Relaxed structures from a DFT study of C on Si's site in Si2ON2 (Cmc21)

They can include metastable forms and reference structures, such as a clean host or a free molecule. Learned potentials proposed many of the starting structures, and made any amorphous part.

A periodic cell (CN32O16Si31, charge -2), relaxed in DD-RSH-CAM:
80
Lattice="8.8846 -5.5009 0 -8.8846 -5.5009 0 0 -5.5009 -9.712" pbc="T T T"
Si 1.553 -10.157 -9.681
Si 2.888 -7.443 -9.705
O 0.175 -15.706 -9.63
Si 2.888 -12.898 -9.634
O 4.467 -12.431 -9.578
O -4.389 -12.8 -9.478
O -0.044 -9.881 -9.529
N -6.881 -11.637 -9.056
N -2.292 -14.468 -8.967
N -1.977 -11.682 -8.954
N 6.944 -11.707 -8.956
N 2.667 -14.291 -8.862
N 1.967 -11.611 -8.896
N -2.537 -8.921 -8.95
N 2.436 -8.914 -8.912
Si 1.619 -6.208 -7.382
Si -1.565 -11.816 -7.29
Si -2.886 -9.053 -7.265
Si 6.052 -9.091 -7.326
Si -5.988 -8.986 -7.285
Si 2.854 -9.048 -7.261
Si -1.538 -6.319 -7.297
Si 1.6 -11.797 -7.234
O 4.462 -9.313 -7.158
O 0.003 -12.049 -7.061
O 0.041 -6.514 -7.127
O -4.416 -9.284 -6.885
N -2.457 -13.093 -6.546
N -6.87 -10.282 -6.51
N -1.978 -10.322 -6.542
N 6.9 -10.34 -6.518
N -2.411 -7.569 -6.511
N 2.447 -7.53 -6.54
N 2.444 -13.032 -6.419
N 2.004 -10.301 -6.441
Si -1.599 -10.2 -4.873
Si 5.963 -7.457 -4.894
Si -2.868 -7.43 -4.857
Si -1.572 -4.68 -4.858
Si 1.598 -4.661 -4.863
Si 1.577 -10.216 -4.757
Si -6.042 -7.39 -4.769
Si 2.793 -7.444 -4.845
O 4.39 -7.247 -4.696
O 0.002 -4.412 -4.669
O -0.029 -9.99 -4.648
O -4.431 -7.162 -4.623
N -2.119 -11.663 -4.131
N -6.413 -8.926 -4.058
N -2.447 -8.922 -4.096
N 6.399 -8.935 -4.099
N -1.976 -6.172 -4.088
N 1.977 -6.151 -4.069
N 1.989 -11.667 -3.968
N 2.368 -8.892 -4.002
O -0.102 -12.296 -2.541
Si 7.257 -6.38 -2.502
Si -2.843 -9.102 -2.436
Si -1.581 -6.315 -2.427
Si 1.589 -6.292 -2.397
Si -2.933 -3.581 -2.435
Si 2.878 -3.566 -2.404
Si 2.777 -9.049 -2.289
O -4.417 -9.371 -2.225
O 4.385 -9.332 -2.234
O -0.005 -6.534 -2.22
Si -7.455 -6.328 -2.208
N -1.933 -10.37 -1.699
N -2.432 -7.606 -1.67
N 6.376 -7.598 -1.676
N -2.038 -4.838 -1.662
N 1.908 -10.322 -1.595
N -6.389 -7.601 -1.639
N 2.462 -7.508 -1.611
N 1.972 -4.801 -1.631
C -7.711 -5.501 -0.475
Si 7.446 -4.77 -0.05
Si -2.809 -7.483 -0.002
Si -1.62 -4.667 -0.004
Si -2.905 -1.901 -0.014

A periodic cell (CN32O16Si31, charge +1, net moment 1 μB), relaxed in DD-RSH-CAM:
80
Lattice="8.8846 -5.5009 0 -8.8846 -5.5009 0 0 -5.5009 -9.712" pbc="T T T"
Si -2.789 -12.942 -9.701
O 0.238 -15.605 -9.51
O 4.392 -12.773 -9.469
O -4.396 -12.701 -9.457
O 0.002 -9.914 -9.52
N 2.34 -14.589 -9.039
N 6.901 -11.663 -8.968
N -6.844 -11.499 -9.01
N -2.289 -14.421 -8.946
N -1.971 -11.657 -8.937
N 1.974 -11.693 -8.942
N -2.454 -8.912 -8.944
N 2.423 -8.876 -8.937
Si -1.587 -11.799 -7.272
Si 1.569 -11.802 -7.277
Si -6.09 -9.097 -7.322
Si -2.908 -9.07 -7.298
Si 2.891 -9.059 -7.281
Si 6.076 -9.071 -7.303
Si -1.605 -6.333 -7.304
O -4.503 -9.324 -7.172
O 4.478 -9.303 -7.178
O -0.003 -6.62 -7.201
Si 1.547 -6.297 -7.226
O -0.007 -12.016 -7.06
N -2.441 -13.084 -6.514
N 2.412 -13.099 -6.529
N -6.937 -10.329 -6.498
N -2.044 -10.325 -6.507
N 2.027 -10.324 -6.498
N 6.916 -10.344 -6.517
N -2.483 -7.581 -6.524
N 2.462 -7.558 -6.519
Si -1.599 -10.18 -4.856
Si -2.881 -7.432 -4.856
Si 6.015 -7.439 -4.856
Si 1.567 -10.175 -4.84
Si -6.038 -7.422 -4.849
Si 2.858 -7.434 -4.826
Si -1.592 -4.685 -4.847
Si 1.561 -4.67 -4.826
O -0.014 -9.931 -4.687
O -4.461 -7.168 -4.675
O 4.433 -7.188 -4.658
O -0.013 -4.42 -4.641
N -1.993 -11.676 -4.085
N -6.431 -8.916 -4.079
N -2.467 -8.918 -4.081
N 6.404 -8.931 -4.085
N -1.998 -6.175 -4.088
N 1.979 -6.164 -4.08
N 1.995 -11.641 -4.024
N 2.418 -8.918 -4.037
Si -2.837 -9.065 -2.413
Si 2.829 -9.073 -2.363
Si -7.326 -6.295 -2.356
Si -1.587 -6.299 -2.428
Si 1.563 -6.304 -2.422
Si 7.305 -6.325 -2.428
Si -2.901 -3.565 -2.424
Si 2.889 -3.574 -2.431
O -0.005 -12.114 -2.193
O -4.421 -9.326 -2.199
O 4.405 -9.348 -2.204
O -0.01 -6.547 -2.221
N -1.898 -10.306 -1.665
N -6.399 -7.566 -1.656
N -2.447 -7.569 -1.655
N 2.429 -7.569 -1.655
N 6.379 -7.56 -1.667
N -2.002 -4.813 -1.658
N 1.999 -4.819 -1.654
N 1.948 -10.312 -1.457
Si 2.812 -7.491 -0.008
C -7.274 -4.666 -0.033
Si -1.579 -4.666 -0.002
Si 1.568 -4.686 -0.002
Si 7.461 -4.706 -0.019
Si 2.951 -1.97 -0.045
Si -2.896 -1.931 -0.002
